Relaxed structures: In7As4Sb3

In In7As4Sb3, one As atom in 8 (site 2 of 2) was replaced by Si or P. All runs used one cell of 28 atoms, in which the atoms and the lattice relaxed.

In7As4Sb3 (R3), relaxed in HISS+SOC:
{"group": "R3", "cell": {"a": 11.689, "c": 10.822}, "sites": [["As", "3a", 0, 0, 0.4387], ["As", "9b", 0.1433, 0.7132, 0.4252], ["In", "3a", 0, 0, 0.6833], ["In", "9b", 0.0564, 0.2341, 0.3534], ["In", "9b", 0.1361, 0.7167, 0.6688], ["Sb", "9b", 0.0495, 0.2402, 0.0953]]}

Si substituting for As (site 2 of 2) in In7As4Sb3 (R3), 1 in 8, relaxed in r2SCAN:
{"group": "R3", "cell": {"a": 11.747, "c": 21.877}, "sites": [["As", "3a", 0, 0, 0.2195], ["As", "9b", 0.0458, 0.2357, 0.8799], ["As", "9b", 0.0479, 0.2365, 0.3795], ["In", "3a", 0, 0, 0.3414], ["In", "3a", 0, 0, 0.8381], ["In", "9b", 0.0494, 0.2486, 0.0008], ["In", "9b", 0.0495, 0.2469, 0.5009], ["In", "9b", 0.1569, 0.7249, 0.8426], ["In", "9b", 0.1619, 0.7228, 0.3441], ["Sb", "9b", 0.1413, 0.7159, 0.2152], ["Sb", "9b", 0.1414, 0.7152, 0.7139], ["Si", "3a", 0, 0, 0.72]]}

Si substituting for As (site 2 of 2) in In7As4Sb3 (R3), 1 in 8, relaxed in PBEsol:
{"group": "R3", "cell": {"a": 11.691, "c": 21.788}, "sites": [["As", "3a", 0, 0, 0.2194], ["As", "9b", 0.0457, 0.2354, 0.8799], ["As", "9b", 0.0482, 0.2366, 0.3795], ["In", "3a", 0, 0, 0.3414], ["In", "3a", 0, 0, 0.8383], ["In", "9b", 0.0493, 0.2487, 0.0009], ["In", "9b", 0.0494, 0.2468, 0.5009], ["In", "9b", 0.157, 0.725, 0.8425], ["In", "9b", 0.1619, 0.7227, 0.3441], ["Sb", "9b", 0.1412, 0.7157, 0.2153], ["Sb", "9b", 0.1412, 0.715, 0.7139], ["Si", "3a", 0, 0, 0.7201]]}

Si substituting for As (site 2 of 2) in In7As4Sb3 (R3), 1 in 8, relaxed in HSE06:
{"group": "R3", "cell": {"a": 11.773, "c": 21.755}, "sites": [["As", "3a", 0, 0, 0.2187], ["As", "9b", 0.0456, 0.2355, 0.8796], ["As", "9b", 0.0474, 0.236, 0.3791], ["In", "3a", 0, 0, 0.3415], ["In", "3a", 0, 0, 0.8382], ["In", "9b", 0.0492, 0.2479, 0.0015], ["In", "9b", 0.0494, 0.2466, 0.5014], ["In", "9b", 0.1566, 0.725, 0.8428], ["In", "9b", 0.1617, 0.7234, 0.3447], ["Sb", "9b", 0.1407, 0.7151, 0.7135], ["Sb", "9b", 0.141, 0.7159, 0.2148], ["Si", "3a", 0, 0, 0.7189]]}

P substituting for As (site 2 of 2) in In7As4Sb3 (R3), 1 in 8, relaxed in r2SCAN:
{"group": "R3", "cell": {"a": 11.75, "c": 21.766}, "sites": [["As", "3a", 0, 0, 0.2197], ["As", "9b", 0.0462, 0.2354, 0.8787], ["As", "9b", 0.0478, 0.2382, 0.3788], ["In", "3a", 0, 0, 0.3419], ["In", "3a", 0, 0, 0.8389], ["In", "9b", 0.0494, 0.2472, 0.5006], ["In", "9b", 0.0507, 0.2472, 0.0007], ["In", "9b", 0.1554, 0.7229, 0.844], ["In", "9b", 0.1601, 0.7214, 0.3444], ["P", "3a", 0, 0, 0.7196], ["Sb", "9b", 0.1423, 0.7172, 0.7146], ["Sb", "9b", 0.1432, 0.7155, 0.215]]}

P substituting for As (site 2 of 2) in In7As4Sb3 (R3), 1 in 8, relaxed in PBEsol:
{"group": "R3", "cell": {"a": 11.699, "c": 21.673}, "sites": [["As", "3a", 0, 0, 0.2198], ["As", "9b", 0.0462, 0.2354, 0.8786], ["As", "9b", 0.048, 0.2383, 0.3787], ["In", "3a", 0, 0, 0.342], ["In", "3a", 0, 0, 0.8388], ["In", "9b", 0.0493, 0.2472, 0.5005], ["In", "9b", 0.0508, 0.2472, 0.0007], ["In", "9b", 0.1553, 0.7228, 0.844], ["In", "9b", 0.1603, 0.7212, 0.3444], ["P", "3a", 0, 0, 0.7197], ["Sb", "9b", 0.1423, 0.7171, 0.7146], ["Sb", "9b", 0.1432, 0.7153, 0.215]]}

P substituting for As (site 2 of 2) in In7As4Sb3 (R3), 1 in 8, relaxed in HSE06:
{"group": "R3", "cell": {"a": 11.744, "c": 21.747}, "sites": [["As", "3a", 0, 0, 0.2195], ["As", "9b", 0.0463, 0.2355, 0.8787], ["As", "9b", 0.0479, 0.2382, 0.3789], ["In", "3a", 0, 0, 0.3417], ["In", "3a", 0, 0, 0.8388], ["In", "9b", 0.0493, 0.2471, 0.5008], ["In", "9b", 0.0507, 0.247, 0.0009], ["In", "9b", 0.155, 0.7227, 0.8438], ["In", "9b", 0.1599, 0.7212, 0.3443], ["P", "3a", 0, 0, 0.7194], ["Sb", "9b", 0.1423, 0.7171, 0.7146], ["Sb", "9b", 0.1432, 0.7155, 0.215]]}

P substituting for As (site 2 of 2) in In7As4Sb3 (R3), 1 in 8, relaxed in HISS+SOC:
{"group": "R3", "cell": {"a": 11.659, "c": 21.594}, "sites": [["As", "3a", 0, 0, 0.2195], ["As", "9b", 0.0463, 0.2355, 0.8787], ["As", "9b", 0.0478, 0.2382, 0.3789], ["In", "3a", 0, 0, 0.3418], ["In", "3a", 0, 0, 0.8388], ["In", "9b", 0.0495, 0.2472, 0.5008], ["In", "9b", 0.0508, 0.247, 0.0008], ["In", "9b", 0.1551, 0.7227, 0.8438], ["In", "9b", 0.1599, 0.7213, 0.3443], ["P", "3a", 0, 0, 0.7194], ["Sb", "9b", 0.1424, 0.7172, 0.7146], ["Sb", "9b", 0.1432, 0.7156, 0.215]]}
